Relaxed structures: TmH3

Films of TmH3 were cut with (0001), (10-10) or (10-11) faces. Each has the bulk's composition, and bare surfaces. The in-plane lattice was held at the bulk's, and all atoms relaxed.

The (10-11) surface of TmH3 (P63/mmc), 8.3 Å film, spin-polarized, relaxed in PBEsol:
24
Lattice="7.331 0.0013 0 -0.8654 3.4541 0 0 0 20.8728" pbc="T T F"
H 2.387 0.598 6.912
H 2.955 2.576 7.256
H 0.153 0.038 7.507
Tm 0.898 2.06 7.635
H 6.102 1.529 8.311
Tm 3.846 0.964 8.513
H 4.419 2.943 8.537
H 1.673 0.419 8.96
H 2.382 2.432 9.142
H 0.273 1.904 9.636
Tm 6.028 3.346 9.673
H 5.295 1.327 10.246
H 3.305 0.828 10.627
H 0.996 0.25 11.237
Tm 1.707 2.263 11.2
H 5.353 3.177 11.731
H -0.403 1.734 11.913
H 3.316 2.666 12.336
Tm 4.754 1.191 12.36
H 2.498 0.626 12.562
Tm 0.371 0.093 13.238
H 1.117 2.115 13.366
H 4.78 3.033 13.617
H 6.214 1.557 13.96
